Relaxed structures: Nb3Bi

In Nb3Bi, one Bi atom in 8 was replaced by Ag, Cd or Pb. All runs used one cell of 32 atoms, in which the atoms and the lattice relaxed.

Nb3Bi (Pm-3n), relaxed in r2SCAN (VASP):
{"group": "Pm-3n", "cell": {"a": 5.352}, "sites": [["Bi", "2a", 0, 0, 0], ["Nb", "6d", 0, 0.25, 0.5]]}

Nb3Bi (Pm-3n), relaxed in PBEsol (VASP):
{"group": "Pm-3n", "cell": {"a": 5.306}, "sites": [["Bi", "2a", 0, 0, 0], ["Nb", "6d", 0, 0.25, 0.5]]}

Nb3Bi (Pm-3n), relaxed in optPBE-vdW (VASP):
{"group": "Pm-3n", "cell": {"a": 5.384}, "sites": [["Bi", "2a", 0, 0, 0], ["Nb", "6d", 0, 0.25, 0.5]]}

Ag substituting for Bi in Nb3Bi (Pm-3n), 1 in 8, relaxed in r2SCAN (VASP):
{"group": "Im-3", "cell": {"a": 10.681}, "sites": [["Ag", "2a", 0, 0, 0], ["Bi", "6b", 0, 0, 0.5], ["Bi", "8c", 0.25, 0.25, 0.25], ["Nb", "24g", 0, 0.1236, 0.2472], ["Nb", "24g", 0, 0.3733, 0.2492]]}

Ag substituting for Bi in Nb3Bi (Pm-3n), 1 in 8, relaxed in PBEsol (VASP):
{"group": "Im-3", "cell": {"a": 10.59}, "sites": [["Ag", "2a", 0, 0, 0], ["Bi", "6b", 0, 0, 0.5], ["Bi", "8c", 0.25, 0.25, 0.25], ["Nb", "24g", 0, 0.1237, 0.2468], ["Nb", "24g", 0, 0.3734, 0.2492]]}

Ag substituting for Bi in Nb3Bi (Pm-3n), 1 in 8, relaxed in optPBE-vdW (VASP):
{"group": "Im-3", "cell": {"a": 10.744}, "sites": [["Ag", "2a", 0, 0, 0], ["Bi", "6b", 0, 0, 0.5], ["Bi", "8c", 0.25, 0.25, 0.25], ["Nb", "24g", 0, 0.1237, 0.2466], ["Nb", "24g", 0, 0.3733, 0.2493]]}

Cd substituting for Bi in Nb3Bi (Pm-3n), 1 in 8, relaxed in r2SCAN (VASP):
{"group": "Im-3", "cell": {"a": 10.694}, "sites": [["Bi", "6b", 0, 0, 0.5], ["Bi", "8c", 0.25, 0.25, 0.25], ["Cd", "2a", 0, 0, 0], ["Nb", "24g", 0, 0.1245, 0.2485], ["Nb", "24g", 0, 0.3737, 0.2495]]}

Cd substituting for Bi in Nb3Bi (Pm-3n), 1 in 8, relaxed in PBEsol (VASP):
{"group": "Im-3", "cell": {"a": 10.602}, "sites": [["Bi", "6b", 0, 0, 0.5], ["Bi", "8c", 0.25, 0.25, 0.25], ["Cd", "2a", 0, 0, 0], ["Nb", "24g", 0, 0.1246, 0.2483], ["Nb", "24g", 0, 0.3737, 0.2494]]}

Cd substituting for Bi in Nb3Bi (Pm-3n), 1 in 8, relaxed in optPBE-vdW (VASP):
{"group": "Im-3", "cell": {"a": 10.756}, "sites": [["Bi", "6b", 0, 0, 0.5], ["Bi", "8c", 0.25, 0.25, 0.25], ["Cd", "2a", 0, 0, 0], ["Nb", "24g", 0, 0.1246, 0.2481], ["Nb", "24g", 0, 0.3737, 0.2495]]}

Pb substituting for Bi in Nb3Bi (Pm-3n), 1 in 8, relaxed in r2SCAN (VASP):
{"group": "Im-3", "cell": {"a": 10.704}, "sites": [["Bi", "6b", 0, 0, 0.5], ["Bi", "8c", 0.25, 0.25, 0.25], ["Nb", "24g", 0, 0.1252, 0.2501], ["Nb", "24g", 0, 0.3746, 0.25], ["Pb", "2a", 0, 0, 0]]}

Pb substituting for Bi in Nb3Bi (Pm-3n), 1 in 8, relaxed in PBEsol (VASP):
{"group": "Im-3", "cell": {"a": 10.612}, "sites": [["Bi", "6b", 0, 0, 0.5], ["Bi", "8c", 0.25, 0.25, 0.25], ["Nb", "24g", 0, 0.125, 0.2498], ["Nb", "24g", 0, 0.3745, 0.2499], ["Pb", "2a", 0, 0, 0]]}

Pb substituting for Bi in Nb3Bi (Pm-3n), 1 in 8, relaxed in optPBE-vdW (VASP):
{"group": "Im-3", "cell": {"a": 10.767}, "sites": [["Bi", "6b", 0, 0, 0.5], ["Bi", "8c", 0.25, 0.25, 0.25], ["Nb", "24g", 0, 0.125, 0.2498], ["Nb", "24g", 0, 0.3745, 0.2499], ["Pb", "2a", 0, 0, 0]]}
